LaPtPd2Ga2 (Cmmm)

The starting structure is a calculated one from the Open Quantum Materials Database.

Method
Structure relaxed by r2SCAN in the program VASP. Relaxed separately: the machine-learned potential PET-OMat-S and N12 (VASP).

Computing times, on virtual CPUs of a shared Intel Xeon server
Method | k-points | One run
r2SCAN (VASP) | 8×8×10 | not given
r2SCAN (GPAW) | 8×8×10 | 8.9 min on 8 CPUs
N12 (VASP) | 8×8×10 | not given
PET-OMat-S | n/a | under 1 s on 1 CPU
PBEsol+DMFT (w2dynamics) | 8×8×8 | not given
One run is the wall time to compute the 6-atom cell from scratch, at fixed geometry with those k-points, plus any analysis of its bands, orbitals and charges, which differs between methods. DMFT's k-points and times are for primitive cells, which can have fewer atoms, and one run covers its bands and all the iterations of its loop.

A machine-learned potential finds that this structure, once disturbed, distorts and gains at least 7 meV per atom. N12 is a nonseparable gradient functional of the Minnesota family, fitted to molecules and solids. The density of states is a broadened average over interpolated bands, and can be 20% or more from the value at the Fermi level itself.

Structure
The crystal is orthorhombic (Cmmm). Its primitive cell in POSCAR format:
LaPtPd2Ga2
1.0
2.8153 -4.8749 0
2.8153 4.8749 0
0 0 3.9999
Ga Pd La Pt
2 2 1 1
Direct
0.6661 0.3339 0
0.3339 0.6661 0
0 0.5 0.5
0.5 0 0.5
0 0 0
0.5 0.5 0.5

Properties
Formation energy (eV/atom): r2SCAN gives −0.917, PET-OMat-S gives −0.856, N12 gives −0.911
Volume per atom (Å³): r2SCAN gives 18.30, PET-OMat-S gives 18.71, N12 gives 18.06
Bulk modulus (GPa): PET-OMat-S gives 118
Density of states at E_F (states/eV per atom): r2SCAN gives 0.45, N12 gives 0.53

It has no band gap in r2SCAN. Dynamical mean-field theory (PBEsol+DMFT in w2dynamics; U = 5.1 eV and J = 0.7 eV on Pd d; no 4f states) describes the paramagnet at 600 K. Such results depend on U and J. The paramagnet is a Fermi liquid. It has a mass enhancement of 1.0 and no large unscreened d moment.

Stability
At 0 K, PET-OMat-S finds it unstable, with imaginary vibration at the zone centre (down to 38i cm⁻¹).